Crystal record: CdGa2GeN4 (I-4)

The starting structure is that of InAlN2 (I-42d), with Al replaced by equal parts of Cd and Ge and In replaced by Ga in one ordered arrangement.

How was it computed?
We optimised the atoms and lattice with plane-wave PBEsol in VASP, keeping the symmetry. We then ran the hybrid HSE06@PBE (GPAW) and SCAN (VASP) on the result. For comparison we relaxed it with the machine-learned potential SevenNet-l3i5.

Computing times, on virtual CPUs of a shared server
Method | k-points | One run
PBEsol (VASP) | 7×7×7 | not given
SCAN (VASP) | 7×7×7 | not given
HSE06@PBE (GPAW) | 4×4×4 | 2.7 min on 2 CPUs
SevenNet-l3i5 | n/a | under 1 s on 1 CPU
One run is the wall time to compute the 8-atom cell from scratch, at fixed geometry with those k-points, plus any analysis of its bands, orbitals and charges, which differs between methods.

What does the calculation predict?
Property | Method and value
Band gap (eV) | PBEsol gives 0.91, HSE06@PBE gives 2.07, SCAN gives 1.21
Formation energy (eV/atom) | PBEsol gives −0.299, SevenNet-l3i5 gives −0.195
Volume per atom (Å³) | PBEsol gives 12.17, SevenNet-l3i5 gives 12.64
Bulk modulus (GPa) | SevenNet-l3i5 gives 164
Harmonic-mean electron mass (m_e) | PBEsol gives 0.123
Harmonic-mean hole mass (m_e) | PBEsol gives 0.29

In PBEsol the gap is direct; the valence edge is mainly N p; the conduction edge is mainly N s and Ga s.

What is known of its stability?
At 0 K, SevenNet-l3i5 finds no imaginary vibration in a supercell of 64 atoms.

Where are the atoms?
Tetragonal, I-4 (No. 82), with a = 4.591 Å, c = 9.240 Å
N 8g (0.266, 0.283, 0.138)
Ga 2d (1/2, 0, 1/4), 2b (0, 0, 1/2)
Ge 2c (0, 1/2, 1/4)
Cd 2a (0, 0, 0)

Cd has 4 N at 2.19 Å; Ga has 4 N at 1.94 to 1.98 Å; Ge has 4 N at 1.89 Å.